Relaxed structures: CaCuO2

In CaCuO2, one Cu atom in 8 was replaced by Ni or Sn. All runs used one cell of 32 atoms, in which the atoms and the lattice relaxed.

CaCuO2 (P4/mmm), relaxed in r2SCAN+rVV10:
{"group": "P4/mmm", "cell": {"a": 3.824, "c": 3.142}, "sites": [["Ca", "1a", 0, 0, 0], ["Cu", "1d", 0.5, 0.5, 0.5], ["O", "2e", 0, 0.5, 0.5]]}

Ni substituting for Cu in CaCuO2 (P4/mmm), 1 in 8, spin-polarized, relaxed in r2SCAN:
{"group": "I4/mmm", "cell": {"a": 7.649, "c": 12.677}, "sites": [["Ca", "16m", 0.2485, 0.2485, 0.1253], ["Cu", "2b", 0, 0, 0.5], ["Cu", "4c", 0, 0.5, 0], ["Cu", "4d", 0, 0.5, 0.25], ["Cu", "4e", 0, 0, 0.2496], ["Ni", "2a", 0, 0, 0], ["O", "8i", 0, 0.2464, 0], ["O", "8j", 0, 0.2499, 0.5], ["O", "16n", 0, 0.2503, 0.2506]]}

Ni substituting for Cu in CaCuO2 (P4/mmm), 1 in 8, spin-polarized, relaxed in PBEsol:
{"group": "I4/mmm", "cell": {"a": 7.616, "c": 12.604}, "sites": [["Ca", "16m", 0.2491, 0.2491, 0.1251], ["Cu", "2b", 0, 0, 0.5], ["Cu", "4c", 0, 0.5, 0], ["Cu", "4d", 0, 0.5, 0.25], ["Cu", "4e", 0, 0, 0.249], ["Ni", "2a", 0, 0, 0], ["O", "8i", 0, 0.2462, 0], ["O", "8j", 0, 0.249, 0.5], ["O", "16n", 0, 0.2503, 0.2503]]}

Ni substituting for Cu in CaCuO2 (P4/mmm), 1 in 8, spin-polarized, relaxed in r2SCAN+rVV10:
{"group": "I4/mmm", "cell": {"a": 7.63, "c": 12.59}, "sites": [["Ca", "16m", 0.2485, 0.2485, 0.3748], ["Cu", "2a", 0, 0, 0], ["Cu", "4c", 0, 0.5, 0], ["Cu", "4d", 0, 0.5, 0.25], ["Cu", "4e", 0, 0, 0.2505], ["Ni", "2b", 0, 0, 0.5], ["O", "8i", 0, 0.2498, 0], ["O", "8j", 0, 0.2465, 0.5], ["O", "16n", 0, 0.2503, 0.2494]]}

Sn substituting for Cu in CaCuO2 (P4/mmm), 1 in 8, relaxed in r2SCAN:
{"group": "I4/mmm", "cell": {"a": 7.804, "c": 12.588}, "sites": [["Ca", "16m", 0.2385, 0.2385, 0.1288], ["Cu", "2a", 0, 0, 0], ["Cu", "4c", 0, 0.5, 0], ["Cu", "4d", 0, 0.5, 0.25], ["Cu", "4e", 0, 0, 0.2647], ["O", "8i", 0, 0.247, 0], ["O", "8j", 0, 0.257, 0.5], ["O", "16n", 0, 0.2507, 0.254], ["Sn", "2b", 0, 0, 0.5]]}

Sn substituting for Cu in CaCuO2 (P4/mmm), 1 in 8, relaxed in PBEsol:
{"group": "I4/mmm", "cell": {"a": 7.773, "c": 12.529}, "sites": [["Ca", "16m", 0.2382, 0.2382, 0.1287], ["Cu", "2a", 0, 0, 0], ["Cu", "4c", 0, 0.5, 0], ["Cu", "4d", 0, 0.5, 0.25], ["Cu", "4e", 0, 0, 0.2647], ["O", "8i", 0, 0.2471, 0], ["O", "8j", 0, 0.2587, 0.5], ["O", "16n", 0, 0.2506, 0.2539], ["Sn", "2b", 0, 0, 0.5]]}

Sn substituting for Cu in CaCuO2 (P4/mmm), 1 in 8, relaxed in r2SCAN+rVV10:
{"group": "I4/mmm", "cell": {"a": 7.785, "c": 12.5}, "sites": [["Ca", "16m", 0.2387, 0.2387, 0.1286], ["Cu", "2a", 0, 0, 0], ["Cu", "4c", 0, 0.5, 0], ["Cu", "4d", 0, 0.5, 0.25], ["Cu", "4e", 0, 0, 0.2649], ["O", "8i", 0, 0.2471, 0], ["O", "8j", 0, 0.2573, 0.5], ["O", "16n", 0, 0.2507, 0.2542], ["Sn", "2b", 0, 0, 0.5]]}
